Relaxed structures: GdY2Ag3In3

Biaxial strain was applied to GdY2Ag3In3 in the (001) plane. Positive strain is tensile. Indices refer to the conventional cell of the ordered crystal (Amm2). On the hexagonal axes of the simpler crystal in which Y and Gd aren't told apart, (001) is of the type {11-20}. The atoms and the rest of the lattice relaxed, so that the only stress is the imposed one.

GdY2Ag3In3 (Amm2), -0.5% biaxial strain in the (001) plane, spin-polarized, relaxed in PBEsol (VASP):
{"group": "Amm2", "cell": {"a": 3.988, "b": 13.197, "c": 7.685}, "sites": [["Ag", "2a", 0, 0, 0.0012], ["Ag", "4e", 0.5, 0.1677, 0.4999], ["Gd", "2a", 0, 0, 0.5923], ["In", "2b", 0.5, 0, 0.259], ["In", "4e", 0.5, 0.1294, 0.8704], ["Y", "4d", 0, 0.2036, 0.2035]]}

GdY2Ag3In3 (Amm2), +0.5% biaxial strain in the (001) plane, spin-polarized, relaxed in PBEsol (VASP):
{"group": "Amm2", "cell": {"a": 4.029, "b": 13.33, "c": 7.622}, "sites": [["Ag", "2a", 0, 0, 0.0009], ["Ag", "4e", 0.5, 0.1674, 0.4999], ["Gd", "2a", 0, 0, 0.5912], ["In", "2b", 0.5, 0, 0.258], ["In", "4e", 0.5, 0.1295, 0.8716], ["Y", "4d", 0, 0.2038, 0.2034]]}

GdY2Ag3In3 (Amm2), +1% biaxial strain in the (001) plane, spin-polarized, relaxed in PBEsol (VASP):
{"group": "Amm2", "cell": {"a": 4.049, "b": 13.396, "c": 7.591}, "sites": [["Ag", "2a", 0, 0, 0.0009], ["Ag", "4e", 0.5, 0.1673, 0.4999], ["Gd", "2a", 0, 0, 0.5907], ["In", "2b", 0.5, 0, 0.2576], ["In", "4e", 0.5, 0.1296, 0.8722], ["Y", "4d", 0, 0.2039, 0.2033]]}

GdY2Ag3In3 (Amm2), +1% biaxial strain in the (001) plane, other dimensions held, spin-polarized, relaxed in PBEsol (VASP):
{"group": "Amm2", "cell": {"a": 4.049, "b": 13.396, "c": 7.653}, "sites": [["Ag", "2a", 0, 0, 0.001], ["Ag", "4e", 0.5, 0.1674, 0.4999], ["Gd", "2a", 0, 0, 0.5913], ["In", "2b", 0.5, 0, 0.258], ["In", "4e", 0.5, 0.1295, 0.8717], ["Y", "4d", 0, 0.2037, 0.2033]]}
